Relaxed structures: Co

In pure Co, one Co atom in 36 was replaced by Pd or Pt. All runs used one cell of 36 atoms, in which the atoms and the lattice relaxed.

Pd substituting for Co in Co (P63/mmc), 1 in 36, spin-polarized, relaxed in PBEsol:
{"group": "P-6m2", "cell": {"a": 7.409, "c": 7.97}, "sites": [["Co", "1b", 0, 0, 0.5], ["Co", "1c", "1/3", "2/3", 0], ["Co", "1d", "1/3", "2/3", 0.5], ["Co", "1e", "2/3", "1/3", 0], ["Co", "1f", "2/3", "1/3", 0.5], ["Co", "6l", 0.0012, 0.3391, 0], ["Co", "6m", 0.3345, 0.0008, 0.5], ["Co", "6n", 0.1116, 0.5558, 0.2509], ["Co", "6n", 0.1134, 0.2268, 0.2549], ["Co", "6n", 0.445, 0.2225, 0.2495], ["Pd", "1a", 0, 0, 0]]}

Pt substituting for Co in Co (P63/mmc), 1 in 36, spin-polarized, relaxed in PBEsol:
{"group": "P-6m2", "cell": {"a": 7.415, "c": 7.974}, "sites": [["Co", "1b", 0, 0, 0.5], ["Co", "1c", "1/3", "2/3", 0], ["Co", "1d", "1/3", "2/3", 0.5], ["Co", "1e", "2/3", "1/3", 0], ["Co", "1f", "2/3", "1/3", 0.5], ["Co", "6l", 0.0007, 0.3392, 0], ["Co", "6m", 0.3346, 0.0008, 0.5], ["Co", "6n", 0.1116, 0.5558, 0.2509], ["Co", "6n", 0.1135, 0.227, 0.2552], ["Co", "6n", 0.4454, 0.2227, 0.2499], ["Pt", "1a", 0, 0, 0]]}
